Relaxed structures: AlN

In AlN, one N atom in 27 was replaced by Si, S or Se. All runs used one cell of 54 atoms, in which the atoms and the lattice relaxed.

Si substituting for N in AlN (F-43m), 1 in 27, spin-polarized, relaxed in PBE:
{"group": "F-43m", "cell": {"a": 13.358}, "sites": [["Al", "4d", 0.25, 0.25, 0.75], ["Al", "16e", 0.0833, 0.0833, 0.4167], ["Al", "16e", 0.0965, 0.0965, 0.0965], ["Al", "24g", 0.0835, 0.25, 0.25], ["Al", "48h", 0.0834, 0.0834, 0.7499], ["N", "16e", 0.1667, 0.1667, 0.6667], ["N", "16e", 0.1669, 0.1669, 0.3331], ["N", "24f", 0, 0, 0.3332], ["N", "48h", 0.0003, 0.1704, 0.8296], ["Si", "4a", 0, 0, 0]]}

S substituting for N in AlN (F-43m), 1 in 27, spin-polarized, relaxed in PBE:
{"group": "F-43m", "cell": {"a": 13.31}, "sites": [["Al", "4d", 0.25, 0.25, 0.75], ["Al", "16e", 0.0832, 0.0832, 0.4168], ["Al", "16e", 0.0963, 0.0963, 0.0963], ["Al", "24g", 0.0836, 0.25, 0.25], ["Al", "48h", 0.0835, 0.0835, 0.7492], ["N", "16e", 0.1665, 0.1665, 0.3335], ["N", "16e", 0.1667, 0.1667, 0.6667], ["N", "24f", 0, 0, 0.3332], ["N", "48h", 0.0005, 0.1685, 0.8315], ["S", "4a", 0, 0, 0]]}

Se substituting for N in AlN (F-43m), 1 in 27, spin-polarized, relaxed in PBE:
{"group": "F-43m", "cell": {"a": 13.343}, "sites": [["Al", "4d", 0.25, 0.25, 0.75], ["Al", "16e", 0.0832, 0.0832, 0.4168], ["Al", "16e", 0.099, 0.099, 0.099], ["Al", "24g", 0.0836, 0.25, 0.25], ["Al", "48h", 0.0836, 0.0836, 0.7492], ["N", "16e", 0.1665, 0.1665, 0.3335], ["N", "16e", 0.1666, 0.1666, 0.6666], ["N", "24f", 0, 0, 0.3332], ["N", "48h", 0.0005, 0.1692, 0.8308], ["Se", "4a", 0, 0, 0]]}
